Gd2NiAs2 (P63/mmc)

The starting structure is that of Dy2NiAs2 (P63/mmc), with Dy replaced by Gd.

VASP relaxed the atoms and the lattice in PBE+U, with PBE PAW potentials (Ni_pv, As, Gd), a 520 eV cutoff, Gaussian smearing of 0.1 eV, U = 6 eV on Gd f and 8×8×2 k-points along the computed cell's own vectors. The spins are collinear and spin–orbit coupling is left out, so no moment has an orbital part. An atom's moment is the part within a sphere round it, so the atoms' moments needn't add up to the cell's. In a test, a search of spin orders like the one below ended with antiparallel spins for three in four known antiferromagnets, and with parallel ones for seven in eight ferromagnets.

Computing times, on virtual CPUs of a shared server
Method | k-points | Work | Runs | Total CPU time
PBE+U (VASP) | 8×8×2 | 1 cell of 10 atoms, relaxed | 5 | 47 h
A total includes any relaxation, mostly from another method's geometry, and further runs for band edges, spin states, other properties or references, whose cells and meshes can differ.

The PBE+U formation energy is against the pure elements, each relaxed by the same method, and has no fitted corrections. In a test on known compounds, such values lay typically 0.05 eV per atom from measured enthalpies, and over 0.18 in one case of ten. It doesn't show whether the crystal is stable against other compounds.

Property | Method and value
Net spin moment of the 10-atom cell | PBE+U gives 28.42 μB
Formation energy | PBE+U gives −1.207 eV/atom
Volume | PBE+U gives 21.52 Å³ per atom

In PBE+U the state given has parallel spins, and no gap or one of under 0.1 eV. Its spins started with sizes of 1.5 μB on Ni and 7 μB on Gd. The crystal was first relaxed from a start with the spin of Gd opposed to those of the 3d metals, and two other patterns of signs were then tried at that geometry. The first state is the one given. The nearest other had antiparallel spins that cancel, and lay 4 meV per atom of Gd above it. So small a difference leaves the true order open. The relaxation kept the symmetry of the atoms and their starting spins. Any distortions of under 0.02 Å were then averaged out.

The crystal is hexagonal (P63/mmc). Its 10-atom cell in POSCAR format:
Gd2NiAs2
1.0
4.1267 0 0
-2.0634 3.5738 0
0 0 14.5935
Ni As Gd
2 4 4
Direct
0 0 0.75
0 0 0.25
0 0 0
0 0 0.5
0.6667 0.3333 0.25
0.3333 0.6667 0.75
0.6667 0.3333 0.8833
0.3333 0.6667 0.1167
0.3333 0.6667 0.3833
0.6667 0.3333 0.6167

Spin moments in μB, in the same order of atoms:
PBE+U: −0.05 −0.05 −0.07 −0.07 −0.04 −0.04 6.90 6.90 6.90 6.90